Relaxed structures: Cu3AsSe4

In Cu3AsSe4, one Cu atom in 12 (site 1 of 2) was replaced by Mg or Zn. All runs used one cell of 32 atoms, in which the atoms and the lattice relaxed.

Cu3AsSe4 (I-42m), relaxed in PBEsol (VASP):
{"group": "I-42m", "cell": {"a": 5.536, "c": 10.99}, "sites": [["As", "2a", 0, 0, 0], ["Cu", "2b", 0, 0, 0.5], ["Cu", "4d", 0, 0.5, 0.25], ["Se", "8i", 0.2423, 0.2423, 0.6302]]}

Mg substituting for Cu (site 1 of 2) in Cu3AsSe4 (I-42m), 1 in 12, relaxed in PBEsol (VASP):
{"group": "I-4", "cell": {"a": 7.886, "c": 22.135}, "sites": [["As", "8g", 0.244, 0.2498, 0.1271], ["Cu", "2a", 0, 0, 0], ["Cu", "2c", 0, 0.5, 0.25], ["Cu", "2d", 0, 0.5, 0.75], ["Cu", "4e", 0, 0, 0.251], ["Cu", "4f", 0, 0.5, 0.0033], ["Cu", "8g", 0.2454, 0.7511, 0.1271], ["Mg", "2b", 0, 0, 0.5], ["Se", "8g", 0.0066, 0.7335, 0.5653], ["Se", "8g", 0.0066, 0.2486, 0.8084], ["Se", "8g", 0.0095, 0.2509, 0.3092], ["Se", "8g", 0.0099, 0.7521, 0.0602]]}

Zn substituting for Cu (site 1 of 2) in Cu3AsSe4 (I-42m), 1 in 12, relaxed in PBEsol (VASP):
{"group": "I-4", "cell": {"a": 7.868, "c": 22.031}, "sites": [["As", "8g", 0.2467, 0.2519, 0.1259], ["Cu", "2a", 0, 0, 0], ["Cu", "2c", 0, 0.5, 0.25], ["Cu", "2d", 0, 0.5, 0.75], ["Cu", "4e", 0, 0, 0.2495], ["Cu", "4f", 0, 0.5, 0.003], ["Cu", "8g", 0.2483, 0.7498, 0.1263], ["Se", "8g", 0.0059, 0.2504, 0.8098], ["Se", "8g", 0.0091, 0.2498, 0.309], ["Se", "8g", 0.0095, 0.752, 0.0605], ["Se", "8g", 0.0096, 0.7421, 0.5615], ["Zn", "2b", 0, 0, 0.5]]}
